Relaxed structures: Hf3TiC2N2

In Hf3TiC2N2, every Ti atom was replaced by V, Zr or Nb. Each began in the structure of Hf3TiC2N2, and the atoms and the lattice relaxed within its symmetry.

Hf3TiC2N2 (P4mm), relaxed in r2SCAN (our DFT code):
{"group": "P4mm", "cell": {"a": 3.206, "c": 9.027}, "sites": [["C", "1a", 0, 0, 0.7393], ["C", "1b", 0.5, 0.5, 0.0051], ["Hf", "1a", 0, 0, 0.9949], ["Hf", "1b", 0.5, 0.5, 0.2541], ["Hf", "1b", 0.5, 0.5, 0.7421], ["N", "1a", 0, 0, 0.2597], ["N", "1b", 0.5, 0.5, 0.4973], ["Ti", "1a", 0, 0, 0.5075]]}

Hf3TiC2N2 (P4mm), relaxed in PBEsol (our DFT code):
{"group": "P4mm", "cell": {"a": 3.185, "c": 8.97}, "sites": [["C", "1a", 0, 0, 0.7393], ["C", "1b", 0.5, 0.5, 0.0044], ["Hf", "1a", 0, 0, 0.9958], ["Hf", "1b", 0.5, 0.5, 0.2542], ["Hf", "1b", 0.5, 0.5, 0.7424], ["N", "1a", 0, 0, 0.2596], ["N", "1b", 0.5, 0.5, 0.4978], ["Ti", "1a", 0, 0, 0.5064]]}

Hf3TiC2N2 (P4mm), relaxed in BEEF-vdW (VASP):
{"group": "P4mm", "cell": {"a": 3.216, "c": 9.054}, "sites": [["C", "1a", 0, 0, 0.74], ["C", "1b", 0.5, 0.5, 0.0048], ["Hf", "1a", 0, 0, 0.995], ["Hf", "1b", 0.5, 0.5, 0.2538], ["Hf", "1b", 0.5, 0.5, 0.7424], ["N", "1a", 0, 0, 0.259], ["N", "1b", 0.5, 0.5, 0.4973], ["Ti", "1a", 0, 0, 0.5077]]}

Hf3TiC2N2 (P4mm), relaxed in WC (Quantum ESPRESSO):
{"group": "P4mm", "cell": {"a": 3.192, "c": 8.984}, "sites": [["C", "1a", 0, 0, 0.7393], ["C", "1b", 0.5, 0.5, 0.0046], ["Hf", "1a", 0, 0, 0.9959], ["Hf", "1b", 0.5, 0.5, 0.2545], ["Hf", "1b", 0.5, 0.5, 0.7422], ["N", "1a", 0, 0, 0.2595], ["N", "1b", 0.5, 0.5, 0.4977], ["Ti", "1a", 0, 0, 0.5064]]}

Hf3TiC2N2 (P4mm), relaxed in SCAN (VASP):
{"group": "P4mm", "cell": {"a": 3.188, "c": 8.986}, "sites": [["C", "1a", 0, 0, 0.74], ["C", "1b", 0.5, 0.5, 0.0052], ["Hf", "1a", 0, 0, 0.9948], ["Hf", "1b", 0.5, 0.5, 0.2532], ["Hf", "1b", 0.5, 0.5, 0.7427], ["N", "1a", 0, 0, 0.2594], ["N", "1b", 0.5, 0.5, 0.4973], ["Ti", "1a", 0, 0, 0.5075]]}

Hf3TiC2N2 (P4mm), relaxed in HSE06 (our DFT code):
{"group": "P4mm", "cell": {"a": 3.204, "c": 8.998}, "sites": [["C", "1a", 0, 0, 0.7378], ["C", "1b", 0.5, 0.5, 0.0048], ["Hf", "1a", 0, 0, 0.9952], ["Hf", "1b", 0.5, 0.5, 0.2547], ["Hf", "1b", 0.5, 0.5, 0.7418], ["N", "1a", 0, 0, 0.2608], ["N", "1b", 0.5, 0.5, 0.4976], ["Ti", "1a", 0, 0, 0.5075]]}

Hf3TiC2N2 (P4mm), relaxed in HSE12s (our DFT code):
{"group": "P4mm", "cell": {"a": 3.201, "c": 8.984}, "sites": [["C", "1a", 0, 0, 0.7371], ["C", "1b", 0.5, 0.5, 0.0048], ["Hf", "1a", 0, 0, 0.9953], ["Hf", "1b", 0.5, 0.5, 0.2548], ["Hf", "1b", 0.5, 0.5, 0.7417], ["N", "1a", 0, 0, 0.2614], ["N", "1b", 0.5, 0.5, 0.4974], ["Ti", "1a", 0, 0, 0.5074]]}

Hf3VC2N2 (P4mm), spin-polarized, unstable to distortion according to a learned potential, relaxed in PBEsol (our DFT code):
{"group": "P4mm", "cell": {"a": 3.171, "c": 8.915}, "sites": [["C", "1a", 0, 0, 0.7378], ["C", "1b", 0.5, 0.5, 0.0051], ["Hf", "1a", 0, 0, 0.9939], ["Hf", "1b", 0.5, 0.5, 0.2576], ["Hf", "1b", 0.5, 0.5, 0.7379], ["N", "1a", 0, 0, 0.2606], ["N", "1b", 0.5, 0.5, 0.4982], ["V", "1a", 0, 0, 0.5088]]}

Hf3VC2N2 (P4mm), spin-polarized, unstable to distortion according to a learned potential, relaxed in SCAN (VASP) (doubtful: the run may have ended in a false, metastable or unconverged electronic or spin state):
{"group": "P4mm", "cell": {"a": 3.174, "c": 8.93}, "sites": [["C", "1a", 0, 0, 0.7389], ["C", "1b", 0.5, 0.5, 0.0064], ["Hf", "1a", 0, 0, 0.9929], ["Hf", "1b", 0.5, 0.5, 0.2578], ["Hf", "1b", 0.5, 0.5, 0.7369], ["N", "1a", 0, 0, 0.2602], ["N", "1b", 0.5, 0.5, 0.4979], ["V", "1a", 0, 0, 0.5091]]}

Hf3ZrC2N2 (P4mm), relaxed in BEEF-vdW (VASP):
{"group": "P4mm", "cell": {"a": 3.256, "c": 9.261}, "sites": [["C", "1a", 0, 0, 0.749], ["C", "1b", 0.5, 0.5, 0.0044], ["Hf", "1a", 0, 0, 0.9965], ["Hf", "1b", 0.5, 0.5, 0.2439], ["Hf", "1b", 0.5, 0.5, 0.7531], ["N", "1a", 0, 0, 0.2515], ["N", "1b", 0.5, 0.5, 0.4951], ["Zr", "1a", 0, 0, 0.5065]]}

Hf3ZrC2N2 (P4mm), relaxed in WC (Quantum ESPRESSO):
{"group": "P4mm", "cell": {"a": 3.233, "c": 9.186}, "sites": [["C", "1a", 0, 0, 0.7488], ["C", "1b", 0.5, 0.5, 0.0042], ["Hf", "1a", 0, 0, 0.9975], ["Hf", "1b", 0.5, 0.5, 0.2455], ["Hf", "1b", 0.5, 0.5, 0.752], ["N", "1a", 0, 0, 0.2514], ["N", "1b", 0.5, 0.5, 0.4958], ["Zr", "1a", 0, 0, 0.5048]]}

Hf3ZrC2N2 (P4mm), relaxed in SCAN (VASP):
{"group": "P4mm", "cell": {"a": 3.231, "c": 9.197}, "sites": [["C", "1a", 0, 0, 0.7496], ["C", "1b", 0.5, 0.5, 0.0048], ["Hf", "1a", 0, 0, 0.9964], ["Hf", "1b", 0.5, 0.5, 0.2431], ["Hf", "1b", 0.5, 0.5, 0.7541], ["N", "1a", 0, 0, 0.2511], ["N", "1b", 0.5, 0.5, 0.4946], ["Zr", "1a", 0, 0, 0.5064]]}

Hf3ZrC2N2 (P4mm), relaxed in HSE06 (our DFT code):
{"group": "P4mm", "cell": {"a": 3.245, "c": 9.21}, "sites": [["C", "1a", 0, 0, 0.748], ["C", "1b", 0.5, 0.5, 0.0045], ["Hf", "1a", 0, 0, 0.9969], ["Hf", "1b", 0.5, 0.5, 0.2452], ["Hf", "1b", 0.5, 0.5, 0.7523], ["N", "1a", 0, 0, 0.2525], ["N", "1b", 0.5, 0.5, 0.4952], ["Zr", "1a", 0, 0, 0.5052]]}

Hf3ZrC2N2 (P4mm), relaxed in HSE12s (our DFT code):
{"group": "P4mm", "cell": {"a": 3.242, "c": 9.199}, "sites": [["C", "1a", 0, 0, 0.7478], ["C", "1b", 0.5, 0.5, 0.0046], ["Hf", "1a", 0, 0, 0.9971], ["Hf", "1b", 0.5, 0.5, 0.2455], ["Hf", "1b", 0.5, 0.5, 0.7521], ["N", "1a", 0, 0, 0.2527], ["N", "1b", 0.5, 0.5, 0.4951], ["Zr", "1a", 0, 0, 0.505]]}

Hf3NbC2N2 (P4mm), relaxed in PBEsol (our DFT code):
{"group": "P4mm", "cell": {"a": 3.198, "c": 9.065}, "sites": [["C", "1a", 0, 0, 0.7457], ["C", "1b", 0.5, 0.5, 0.0048], ["Hf", "1a", 0, 0, 0.9956], ["Hf", "1b", 0.5, 0.5, 0.2502], ["Hf", "1b", 0.5, 0.5, 0.7452], ["N", "1a", 0, 0, 0.2531], ["N", "1b", 0.5, 0.5, 0.4983], ["Nb", "1a", 0, 0, 0.5072]]}

Hf3NbC2N2 (P4mm), relaxed in BEEF-vdW (VASP):
{"group": "P4mm", "cell": {"a": 3.228, "c": 9.151}, "sites": [["C", "1a", 0, 0, 0.7465], ["C", "1b", 0.5, 0.5, 0.0057], ["Hf", "1a", 0, 0, 0.994], ["Hf", "1b", 0.5, 0.5, 0.2492], ["Hf", "1b", 0.5, 0.5, 0.7448], ["N", "1a", 0, 0, 0.2529], ["N", "1b", 0.5, 0.5, 0.4972], ["Nb", "1a", 0, 0, 0.5097]]}

Hf3NbC2N2 (P4mm), relaxed in WC (Quantum ESPRESSO):
{"group": "P4mm", "cell": {"a": 3.204, "c": 9.079}, "sites": [["C", "1a", 0, 0, 0.7457], ["C", "1b", 0.5, 0.5, 0.005], ["Hf", "1a", 0, 0, 0.9957], ["Hf", "1b", 0.5, 0.5, 0.2504], ["Hf", "1b", 0.5, 0.5, 0.7449], ["N", "1a", 0, 0, 0.253], ["N", "1b", 0.5, 0.5, 0.4981], ["Nb", "1a", 0, 0, 0.5071]]}

Hf3NbC2N2 (P4mm), relaxed in SCAN (VASP):
{"group": "P4mm", "cell": {"a": 3.201, "c": 9.081}, "sites": [["C", "1a", 0, 0, 0.7469], ["C", "1b", 0.5, 0.5, 0.0061], ["Hf", "1a", 0, 0, 0.9937], ["Hf", "1b", 0.5, 0.5, 0.2485], ["Hf", "1b", 0.5, 0.5, 0.7449], ["N", "1a", 0, 0, 0.2528], ["N", "1b", 0.5, 0.5, 0.4971], ["Nb", "1a", 0, 0, 0.5099]]}

Hf3ZrC2N2 (P4mm), held on the lattice of Hf3TiC2N2, relaxed in r2SCAN (our DFT code):
{"group": "P4mm", "cell": {"a": 3.206, "c": 9.027}, "sites": [["C", "1a", 0, 0, 0.7489], ["C", "1b", 0.5, 0.5, 0.0041], ["Hf", "1a", 0, 0, 0.9975], ["Hf", "1b", 0.5, 0.5, 0.2452], ["Hf", "1b", 0.5, 0.5, 0.7523], ["N", "1a", 0, 0, 0.2518], ["N", "1b", 0.5, 0.5, 0.4954], ["Zr", "1a", 0, 0, 0.5048]]}

Hf3ZrC2N2 (P4mm), held on the lattice of Hf3TiC2N2, relaxed in PBEsol (our DFT code):
{"group": "P4mm", "cell": {"a": 3.185, "c": 8.97}, "sites": [["C", "1a", 0, 0, 0.749], ["C", "1b", 0.5, 0.5, 0.0035], ["Hf", "1a", 0, 0, 0.9982], ["Hf", "1b", 0.5, 0.5, 0.2462], ["Hf", "1b", 0.5, 0.5, 0.7516], ["N", "1a", 0, 0, 0.2515], ["N", "1b", 0.5, 0.5, 0.4962], ["Zr", "1a", 0, 0, 0.5038]]}

Hf3ZrC2N2 (P4mm), held on the lattice of Hf3TiC2N2, relaxed in BEEF-vdW (VASP):
{"group": "P4mm", "cell": {"a": 3.216, "c": 9.054}, "sites": [["C", "1a", 0, 0, 0.749], ["C", "1b", 0.5, 0.5, 0.0039], ["Hf", "1a", 0, 0, 0.9975], ["Hf", "1b", 0.5, 0.5, 0.2453], ["Hf", "1b", 0.5, 0.5, 0.7521], ["N", "1a", 0, 0, 0.2515], ["N", "1b", 0.5, 0.5, 0.4956], ["Zr", "1a", 0, 0, 0.505]]}

Hf3ZrC2N2 (P4mm), held on the lattice of Hf3TiC2N2, relaxed in WC (Quantum ESPRESSO):
{"group": "P4mm", "cell": {"a": 3.192, "c": 8.984}, "sites": [["C", "1a", 0, 0, 0.7488], ["C", "1b", 0.5, 0.5, 0.0038], ["Hf", "1a", 0, 0, 0.9982], ["Hf", "1b", 0.5, 0.5, 0.2465], ["Hf", "1b", 0.5, 0.5, 0.7514], ["N", "1a", 0, 0, 0.2514], ["N", "1b", 0.5, 0.5, 0.4962], ["Zr", "1a", 0, 0, 0.5038]]}

Hf3ZrC2N2 (P4mm), held on the lattice of Hf3TiC2N2, relaxed in SCAN (VASP):
{"group": "P4mm", "cell": {"a": 3.188, "c": 8.987}, "sites": [["C", "1a", 0, 0, 0.7496], ["C", "1b", 0.5, 0.5, 0.0042], ["Hf", "1a", 0, 0, 0.9976], ["Hf", "1b", 0.5, 0.5, 0.2445], ["Hf", "1b", 0.5, 0.5, 0.7529], ["N", "1a", 0, 0, 0.2513], ["N", "1b", 0.5, 0.5, 0.495], ["Zr", "1a", 0, 0, 0.505]]}

Hf3ZrC2N2 (P4mm), held on the lattice of Hf3TiC2N2, relaxed in HSE06 (our DFT code):
{"group": "P4mm", "cell": {"a": 3.204, "c": 8.998}, "sites": [["C", "1a", 0, 0, 0.7482], ["C", "1b", 0.5, 0.5, 0.004], ["Hf", "1a", 0, 0, 0.998], ["Hf", "1b", 0.5, 0.5, 0.2466], ["Hf", "1b", 0.5, 0.5, 0.7514], ["N", "1a", 0, 0, 0.2521], ["N", "1b", 0.5, 0.5, 0.496], ["Zr", "1a", 0, 0, 0.5038]]}

Hf3ZrC2N2 (P4mm), held on the lattice of Hf3TiC2N2, relaxed in HSE12s (our DFT code):
{"group": "P4mm", "cell": {"a": 3.201, "c": 8.984}, "sites": [["C", "1a", 0, 0, 0.748], ["C", "1b", 0.5, 0.5, 0.0041], ["Hf", "1a", 0, 0, 0.9982], ["Hf", "1b", 0.5, 0.5, 0.2467], ["Hf", "1b", 0.5, 0.5, 0.7512], ["N", "1a", 0, 0, 0.2522], ["N", "1b", 0.5, 0.5, 0.4959], ["Zr", "1a", 0, 0, 0.5036]]}
